Monoclinic In5NAs4 from first principles

This crystal was built from In5PAs4 (Cm; itself made from InAs by substitution) by replacing P by N.

The geometry is from PBE (VASP, 520 eV cutoff) under symmetry constraints. Values from the machine-learned potential SevenNet-l3i5 follow a separate relaxation.

Computing times, on virtual CPUs of a shared server
Method | k-points | One run
PBE (VASP) | 7×7×7 | 3.3 min on 8 CPUs
LAK (VASP) | 7×7×7 | 6.8 min on 12 CPUs
SevenNet-l3i5 | n/a | under 1 s on 1 CPU
One run is the wall time to compute the 10-atom cell from scratch, at fixed geometry with those k-points, plus any analysis of its bands, orbitals and charges, which differs between methods.

data_In5NAs4
_symmetry_space_group_name_H-M 'Cm'
_symmetry_Int_Tables_number 8
_cell_length_a 13.967
_cell_length_b 4.219
_cell_length_c 10.326
_cell_angle_alpha 90
_cell_angle_beta 120.17
_cell_angle_gamma 90
loop_
_atom_site_label
_atom_site_fract_x
_atom_site_fract_y
_atom_site_fract_z
N1 0.6034 0 0.4016
As1 0.0058 0 0.0213
As2 0.189 0 0.7775
As3 0.8086 0 0.2094
As4 0.3913 0 0.586
In1 0.6083 0 0.1911
In2 0.1774 0 0.5102
In3 0.7936 0 0.943
In4 0.431 0 0.3554
In5 0.9915 0 0.7545

Method | Formation energy (eV/atom) | Volume per atom (Å³) | Bulk modulus (GPa)
PBE | −0.094 | 26.30 | n/a
SevenNet-l3i5 | −0.096 | 26.10 | 51

It has no band gap in PBE.

At 0 K, SevenNet-l3i5 finds no imaginary vibration in a supercell of 80 atoms.